Relaxed structures: BiSCl

A uniaxial stress strained BiSCl along [010]. Positive strain is tensile. The atoms and the rest of the lattice relaxed, so that the only stress is the imposed one.

BiSCl (Pnma), +1% uniaxial strain along [010], relaxed in PBE+D3(BJ) (GPAW):
{"group": "Pnma", "cell": {"a": 7.767, "b": 4.028, "c": 9.683}, "sites": [["Bi", "4c", 0.145, 0.25, 0.1351], ["Cl", "4c", 0.0129, 0.25, 0.6871], ["S", "4c", 0.1775, 0.75, 0.9479]]}

BiSCl (Pnma), +2% uniaxial strain along [010], relaxed in PBE+D3(BJ) (GPAW):
{"group": "Pnma", "cell": {"a": 7.759, "b": 4.067, "c": 9.618}, "sites": [["Bi", "4c", 0.1456, 0.25, 0.135], ["Cl", "4c", 0.0105, 0.25, 0.6871], ["S", "4c", 0.1771, 0.75, 0.9477]]}

BiSCl (Pnma), +3% uniaxial strain along [010], relaxed in PBE+D3(BJ) (GPAW):
{"group": "Pnma", "cell": {"a": 7.752, "b": 4.107, "c": 9.552}, "sites": [["Bi", "4c", 0.1464, 0.25, 0.1349], ["Cl", "4c", 0.008, 0.25, 0.6871], ["S", "4c", 0.1766, 0.75, 0.9476]]}

BiSCl (Pnma), +3% uniaxial strain along [010], other dimensions held, relaxed in PBE+D3(BJ) (GPAW):
{"group": "Pnma", "cell": {"a": 7.776, "b": 4.107, "c": 9.743}, "sites": [["Bi", "4c", 0.142, 0.25, 0.1343], ["Cl", "4c", 0.0114, 0.25, 0.6915], ["S", "4c", 0.1782, 0.75, 0.9502]]}
